SbVO4 (I41/a)

This crystal was built from BiVO4 (C2/c) by replacing Bi by Sb.

HSE06: hybrid DFT (our DFT code), gave the structure
r2SCAN: meta-GGA DFT (our DFT code), relaxed for itself
PET-MAD-S 1.6: machine-learned potential, relaxed for itself
TM: meta-GGA DFT (VASP), relaxed for itself

Computing times, on virtual CPUs of a shared AMD EPYC server
Method | k-points | One run
HSE06 (our DFT code) | 7×7×7 | 40 s on 8 CPUs
r2SCAN (our DFT code) | 7×7×7 | 62 s on 1 CPU
TM (VASP) | 7×7×7 | not given
r2SCAN+rVV10 (our DFT code) | 7×7×7 | 31 s on 1 CPU
RS-DDH (our DFT code) | 4×4×4 | 36 s on 2 CPUs
PET-MAD-S 1.6 | n/a | under 1 s on 1 CPU
One run is the wall time to compute the 12-atom cell from scratch, at fixed geometry with those k-points, plus any analysis of its bands, orbitals and charges, which differs between methods. One run of RS-DDH (our DFT code) leaves out the run for its permittivity.

A machine-learned potential finds that this structure, once disturbed, distorts and gains at least 41 meV per atom. Spin-orbit coupling is left out of the properties listed below, though the crystal holds Sb. TM is Tao and Mo's meta-GGA, which comes from an expansion of the density matrix. TM typically makes a semiconductor's gap 1.0 eV too narrow.

{"space_group": "I41/a (No. 88, origin choice 1)", "abc_angstrom": [5.039, 5.039, 11.347], "angles": [90, 90, 90], "sites": [["O", "16f", 0.2485, 0.3553, 0.0789], ["V", "4b", 0, 0, 0.5], ["Sb", "4a", 0, 0, 0]]}

V has 4 O at 1.71 Å; Sb has 8 O at 2.36 to 2.42 Å.

At 0 K, PBEsol in our DFT code finds it unstable, with imaginary vibration at the zone centre (down to 93i cm⁻¹).

Band gap (eV): HSE06 gives 2.33, r2SCAN gives 1.37, TM gives 1.05
Formation energy (eV/atom): HSE06 gives −1.817, r2SCAN gives −1.971, TM gives −1.945
Volume per atom (Å³): HSE06 gives 12.00, r2SCAN gives 12.00, PET-MAD-S 1.6 gives 11.94, TM gives 11.89
Harmonic-mean electron mass (m_e): r2SCAN gives 0.902, TM gives 0.852
Harmonic-mean hole mass (m_e): r2SCAN gives 0.86, TM gives 0.81

In HSE06 the gap is indirect.

A sample of this composition has been made, with a cell that fits P42/mnm (quoted by Hiroi, 2015).